Relaxed structures: TiO2

A uniaxial stress strained TiO2 along [010]. Positive strain is tensile. The atoms and the rest of the lattice relaxed, so that the only stress is the imposed one.

TiO2 (Pbcn), -1% uniaxial strain along [010], relaxed in PBEsol (VASP):
{"group": "Pbcn", "cell": {"a": 4.561, "b": 5.443, "c": 4.895}, "sites": [["O", "8d", 0.2275, 0.1179, 0.4192], ["Ti", "4c", 0, 0.1749, 0.75]]}

TiO2 (Pbcn), +1% uniaxial strain along [010], relaxed in PBEsol (VASP):
{"group": "Pbcn", "cell": {"a": 4.522, "b": 5.553, "c": 4.876}, "sites": [["O", "8d", 0.229, 0.1184, 0.4182], ["Ti", "4c", 0, 0.1744, 0.75]]}

TiO2 (Pbcn), +2% uniaxial strain along [010], relaxed in PBEsol (VASP):
{"group": "Pbcn", "cell": {"a": 4.504, "b": 5.608, "c": 4.866}, "sites": [["O", "8d", 0.2298, 0.1186, 0.4178], ["Ti", "4c", 0, 0.1744, 0.75]]}

TiO2 (Pbcn), +2% uniaxial strain along [010], other dimensions held, relaxed in PBEsol (VASP):
{"group": "Pbcn", "cell": {"a": 4.541, "b": 5.608, "c": 4.886}, "sites": [["O", "8d", 0.2287, 0.1197, 0.4179], ["Ti", "4c", 0, 0.1752, 0.75]]}
